Monoclinic Pd2SeSO6 from first principles

Pd2SeSO6 was built from PdSeO3 (P21/m) by replacing 50% of the Se by S in an ordered pattern. Relaxed with rVV10 (VASP) in place of rVV10 (our DFT code), this cell has proportions that differ by 3%, so its geometry is uncertain.

How was it computed?
Structure relaxed by rVV10 in our DFT code. Also run on that structure: the hybrid HSE06 (VASP). Relaxed separately: r2SCAN+rVV10 (our DFT code).

Computing times, on virtual CPUs of a shared AMD EPYC server
Method | k-points | One run
rVV10 (our DFT code) | 6×4×4 | 52 s on 1 CPU
r2SCAN+rVV10 (our DFT code) | 6×4×4 | 45 s on 1 CPU
DD-RSH-CAM (VASP) | 4×2×2 | not given
HSE06 (VASP) | 4×3×3 | not given
One run is the wall time to compute the 10-atom cell from scratch, at fixed geometry with those k-points, plus any analysis of its bands, orbitals and charges, which differs between methods. One run of DD-RSH-CAM (VASP) leaves out the run for its permittivity. Semilocal runs correct the energies, forces and stresses of HSE06 (VASP) for a coarse k-mesh, and a single run's time leaves them out.

The formation energy's elemental references include the S8 molecule. The HSE06 k-mesh is coarse, which can put its gap about 0.05 eV off. The geometry comes from the rVV10 functional, which tends to make lattice constants too large, by up to about 3%.

Where are the atoms?
The crystal is monoclinic, Pm (No. 6), with a = 4.121 Å, b = 6.783 Å, c = 5.343 Å, β = 93.6°. Its sites are O 1a (0.283, 0, 0.065), 1b (0.735, 1/2, 0.949), 2c (0.258, 0.296, 0.696), 2c (0.724, 0.186, 0.303); S 1a (0.520, 0, 0.338); Se 1b (0.491, 1/2, 0.641); Pd 2c (0.004, 0.249, 0.005).

What does the calculation predict?
Property | rVV10 | HSE06 | r2SCAN+rVV10
Band gap (eV) | 1.22 | 2.98 | 1.62
Formation energy (eV/atom) | −0.798 | n/a | −0.810
Volume per atom (Å³) | 14.91 | n/a | 14.55
Bulk modulus (GPa) | 28 | n/a | 26
Harmonic-mean electron mass (m_e) | 2.366 | 1.798 | 2.749

In rVV10 the gap is indirect; the valence edge is mainly Pd d; the conduction edge is mainly Pd d and O p. The hybrid DD-RSH-CAM in the program VASP disagrees on the band gap, giving 4.47 eV. Local-orbital LDA in the program SIESTA has no result, as it relaxes the crystal to another structure. PBEsol+DMFT in the program w2dynamics has no result, as its Monte Carlo chains stayed in different states.

What is known of its stability?
At 0 K, rVV10 finds no imaginary vibration at the zone centre.